Relaxed structures: TiTa2Nb2N5

Biaxial strain was applied to TiTa2Nb2N5 in the (010) plane. Positive strain is tensile. Indices refer to the conventional cell of the ordered crystal (C2/m). On the tetragonal axes of the simpler crystal in which Nb and Ta aren't told apart, (010) is of the type {001}. The atoms and the rest of the lattice relaxed, so that the only stress is the imposed one.

TiTa2Nb2N5 (C2/m), +1% biaxial strain in the (010) plane, relaxed in PBEsol:
{"group": "C2/m", "cell": {"a": 9.862, "b": 4.299, "c": 6.942, "beta": 134.65}, "sites": [["N", "2a", 0, 0, 0], ["N", "4i", 0.0756, 0.5, 0.3723], ["N", "4i", 0.1991, 0, 0.8115], ["Nb", "4i", 0.1179, 0, 0.4173], ["Ta", "4i", 0.2112, 0.5, 0.7897], ["Ti", "2b", 0, 0.5, 0]]}

TiTa2Nb2N5 (C2/m), +2% biaxial strain in the (010) plane, relaxed in PBEsol:
{"group": "C2/m", "cell": {"a": 9.96, "b": 4.281, "c": 7.011, "beta": 134.65}, "sites": [["N", "2a", 0, 0, 0], ["N", "4i", 0.0743, 0.5, 0.3724], ["N", "4i", 0.1983, 0, 0.8106], ["Nb", "4i", 0.1188, 0, 0.4173], ["Ta", "4i", 0.2124, 0.5, 0.7891], ["Ti", "2b", 0, 0.5, 0]]}

TiTa2Nb2N5 (C2/m), +3% biaxial strain in the (010) plane, relaxed in PBEsol:
{"group": "C2/m", "cell": {"a": 10.058, "b": 4.263, "c": 7.08, "beta": 134.65}, "sites": [["N", "2a", 0, 0, 0], ["N", "4i", 0.0735, 0.5, 0.3728], ["N", "4i", 0.1979, 0, 0.8098], ["Nb", "4i", 0.1194, 0, 0.417], ["Ta", "4i", 0.2136, 0.5, 0.7883], ["Ti", "2b", 0, 0.5, 0]]}

TiTa2Nb2N5 (C2/m), +3% biaxial strain in the (010) plane, other dimensions held, relaxed in PBEsol:
{"group": "C2/m", "cell": {"a": 10.058, "b": 4.317, "c": 7.08, "beta": 134.65}, "sites": [["N", "2a", 0, 0, 0], ["N", "4i", 0.0743, 0.5, 0.3735], ["N", "4i", 0.1983, 0, 0.81], ["Nb", "4i", 0.1193, 0, 0.4173], ["Ta", "4i", 0.2132, 0.5, 0.7888], ["Ti", "2b", 0, 0.5, 0]]}
